VMo3B4 (Pm)

VMo3B4 was modelled from VB (Pnma) by replacing 75% of the V by Mo in an ordered pattern.

Our DFT code relaxed the cell in r2SCAN, with our DFT code's soft PAW datasets, plane waves to 500 eV, Gaussian smearing of 0.1 eV. That geometry also served for LDA (VASP). A copy was also relaxed with the machine-learned potential SevenNet-0.

Computing times, on virtual CPUs of a shared AMD EPYC server
Method | k-points | One run
r2SCAN (our DFT code) | 7×13×9 | 2.3 min on 1 CPU
LDA (VASP) | 7×13×9 | not given
SevenNet-0 | n/a | under 1 s on 1 CPU
One run is the wall time to compute the 8-atom cell from scratch, at fixed geometry with those k-points, plus any analysis of its bands, orbitals and charges, which differs between methods.

The density of states is a broadened average over interpolated bands, and can be 20% or more from the value at the Fermi level itself.

The crystal is monoclinic, Pm (No. 6), with a = 4.473 Å, b = 3.054 Å, c = 5.865 Å, β = 90.7°. Its sites are B 1a (0.404, 0, 0.035), 1b (0.609, 1/2, 0.971), 1b (0.893, 1/2, 0.459), 1a (0.098, 0, 0.531); V 1a (0.883, 0, 0.176); Mo 1b (0.114, 1/2, 0.831), 1b (0.378, 1/2, 0.318), 1a (0.620, 0, 0.678).

At 0 K, PBEsol in our DFT code finds no imaginary vibration at the zone centre. Its r2SCAN energy of mixing from VB and MoB in the Pnma structure is −12 meV/atom.

Property | r2SCAN | SevenNet-0 | LDA
Formation energy (eV/atom) | −0.603 | −0.646 | n/a
Volume per atom (Å³) | 10.01 | 10.15 | n/a
Bulk modulus (GPa) | 314 | 295 | n/a
Density of states within 0.4 eV of E_F (states/eV per atom) | 0.48 | n/a | 0.52
Shear modulus (GPa) | 183 | 81 | n/a
Debye temperature from elasticity (K) | 738 | 500 | n/a

It has no band gap in r2SCAN, and the states at the Fermi level are mainly Mo d and V d.